Orthorhombic HfMnW from first principles

HfMnW was built from HfVW (Imma; itself made from ZrVW by substitution) by replacing V by Mn.

Structure relaxed by PBE in the program VASP. Relaxed separately: the machine-learned potential SevenNet-0.

Computing times, on virtual CPUs of a shared server
Method | k-points | One run
PBE (VASP) | 10×10×10 | 3 min on 12 CPUs
SevenNet-0 | n/a | under 1 s on 1 CPU
One run is the wall time to compute the 6-atom cell from scratch, at fixed geometry with those k-points, plus any analysis of its bands, orbitals and charges, which differs between methods.

The density of states is a broadened average over interpolated bands, and can be 20% or more from the value at the Fermi level itself. The formation energy's elemental references include antiferromagnetic fcc Mn. Bulk HfMnW was computed with parallel spins. At its relaxed geometry under PBE, one antiparallel start ends about 35 meV per magnetic atom higher, and no other order was tried.

The crystal is orthorhombic (Imma). Its primitive cell in fractional coordinates:
a, b, c = 5.148, 5.148, 5.148 Å; α, β, γ = 118.73°, 118.98°, 91.99°
Mn 0 0.5 0.5
Mn 0.5 0.5 0
Hf 0.1216 0.8716 0.25
Hf 0.8784 0.1284 0.75
W 0.5 0 0
W 0.5 0.5 0.5

At 0 K, SevenNet-0 finds no imaginary vibration in a supercell of 48 atoms.

Formation energy (eV/atom): PBE gives −0.195, SevenNet-0 gives −0.246
Spin moment per atom (μB): PBE gives 0.25
Volume per atom (Å³): PBE gives 16.35, SevenNet-0 gives 16.49
Bulk modulus (GPa): SevenNet-0 gives 164
Density of states at E_F (states/eV per atom): PBE gives 0.67

It has no band gap in PBE, and the states at the Fermi level are mainly Mn d and W d.